Relaxed structures: BiSbTe3

One point defect at a time was put into a sheet of BiSbTe3: Te-on-Sb antisite; Bi-on-Sb antisite; Bi vacancy. The perfect cell has 20 atoms. Its lattice was held, and the atoms relaxed.

A neutral Te-on-Sb antisite in a sheet of BiSbTe3, 20-atom cell, spin-polarized, relaxed in PBEsol (VASP):
20
Lattice="4.2861 7.4527 0 -8.5722 0 0 0 0 20.5126" pbc="T T F"
Te -6.429 1.145 6.484
Te -2.143 1.092 6.544
Te -4.296 5.034 6.578
Te 0.01 5.034 6.578
Bi -4.285 2.46 8.184
Bi -0.001 2.46 8.184
Sb -2.143 6.184 8.211
Sb 2.143 6.212 8.395
Te -8.526 0.003 10.246
Te -4.332 0.003 10.246
Te -2.143 3.714 10.202
Te -6.429 3.667 10.319
Sb -2.143 1.188 12.061
Bi -4.275 4.995 12.214
Bi -0.011 4.995 12.214
Te -6.429 1.321 12.573
Te 2.143 6.296 13.923
Te -3.964 2.493 13.974
Te -0.322 2.493 13.974
Te -2.143 6.287 14.022

A neutral Bi-on-Sb antisite in a sheet of BiSbTe3, 20-atom cell, relaxed in PBEsol (VASP):
20
Lattice="4.2861 7.4527 0 -8.5722 0 0 0 0 20.5126" pbc="T T F"
Te -6.429 1.149 6.526
Te -2.143 1.162 6.504
Te -4.276 5.037 6.556
Te -0.01 5.037 6.556
Bi -4.287 2.472 8.234
Bi 0.001 2.472 8.234
Sb 2.143 6.215 8.222
Sb -2.143 6.219 8.29
Te 2.143 3.751 10.236
Te 0.02 7.438 10.233
Te 4.266 7.438 10.233
Te -2.143 3.729 10.259
Bi -6.429 1.237 12.23
Sb -2.143 1.25 12.233
Bi -4.278 4.977 12.3
Bi -0.009 4.977 12.3
Te -4.221 2.439 13.975
Te -0.065 2.439 13.975
Te -2.143 6.233 14.035
Te 2.143 6.308 13.995

A neutral Bi vacancy in a sheet of BiSbTe3, 20-atom cell, relaxed in PBEsol (VASP) (doubtful: the cell, or its vacuum, may be too small for this result):
19
Lattice="4.2861 7.4527 0 -8.5722 0 0 0 0 20.5126" pbc="T T F"
Te -6.386 1.359 6.561
Te -2.186 1.359 6.561
Te -4.286 5.182 6.559
Te 0 5.218 6.569
Bi 0 2.603 8.183
Sb -2.202 6.361 8.211
Sb 2.202 6.361 8.211
Bi -4.286 2.679 8.468
Te 0 0.148 10.22
Te -4.286 0.15 10.296
Te -2.095 3.924 10.323
Te 2.095 3.924 10.323
Sb -6.317 1.237 12.148
Sb -2.255 1.237 12.148
Bi -4.286 5.05 12.151
Te -1.623 6.341 13.791
Te 1.623 6.341 13.791
Te -4.286 2.549 13.87
Te 0 0.078 14.442
